Relaxed structures: GaB4N3P2

Biaxial strain was applied to GaB4N3P2 in the (0001) plane. Positive strain is tensile. Indices refer to the conventional cell of the ordered crystal (R3m). The atoms and the rest of the lattice relaxed, so that the only stress is the imposed one.

GaB4N3P2 (R3m), +1% biaxial strain in the (0001) plane, relaxed in PBEsol (VASP):
{"group": "R3m", "cell": {"a": 2.99, "c": 36.627}, "sites": [["B", "3a", 0, 0, 0.4062], ["B", "3a", 0, 0, 0.6095], ["B", "3a", 0, 0, 0.7964], ["B", "3a", 0, 0, 0.9993], ["Ga", "3a", 0, 0, 0.1918], ["N", "3a", 0, 0, 0.449], ["N", "3a", 0, 0, 0.6523], ["N", "3a", 0, 0, 0.8376], ["P", "3a", 0, 0, 0.0524], ["P", "3a", 0, 0, 0.2555]]}

GaB4N3P2 (R3m), +2% biaxial strain in the (0001) plane, relaxed in PBEsol (VASP):
{"group": "R3m", "cell": {"a": 3.02, "c": 36.531}, "sites": [["B", "3a", 0, 0, 0.0006], ["B", "3a", 0, 0, 0.2035], ["B", "3a", 0, 0, 0.3907], ["B", "3a", 0, 0, 0.5939], ["Ga", "3a", 0, 0, 0.8083], ["N", "3a", 0, 0, 0.1623], ["N", "3a", 0, 0, 0.3478], ["N", "3a", 0, 0, 0.551], ["P", "3a", 0, 0, 0.7445], ["P", "3a", 0, 0, 0.9475]]}

GaB4N3P2 (R3m), +3% biaxial strain in the (0001) plane, relaxed in PBEsol (VASP):
{"group": "R3m", "cell": {"a": 3.05, "c": 36.438}, "sites": [["B", "3a", 0, 0, 0.0006], ["B", "3a", 0, 0, 0.2033], ["B", "3a", 0, 0, 0.3908], ["B", "3a", 0, 0, 0.594], ["Ga", "3a", 0, 0, 0.8084], ["N", "3a", 0, 0, 0.1621], ["N", "3a", 0, 0, 0.3478], ["N", "3a", 0, 0, 0.551], ["P", "3a", 0, 0, 0.7444], ["P", "3a", 0, 0, 0.9474]]}

GaB4N3P2 (R3m), +3% biaxial strain in the (0001) plane, other dimensions held, relaxed in PBEsol (VASP):
{"group": "R3m", "cell": {"a": 3.05, "c": 36.731}, "sites": [["B", "3a", 0, 0, 0.0006], ["B", "3a", 0, 0, 0.2033], ["B", "3a", 0, 0, 0.3907], ["B", "3a", 0, 0, 0.5939], ["Ga", "3a", 0, 0, 0.8085], ["N", "3a", 0, 0, 0.1623], ["N", "3a", 0, 0, 0.3479], ["N", "3a", 0, 0, 0.5511], ["P", "3a", 0, 0, 0.7444], ["P", "3a", 0, 0, 0.9474]]}
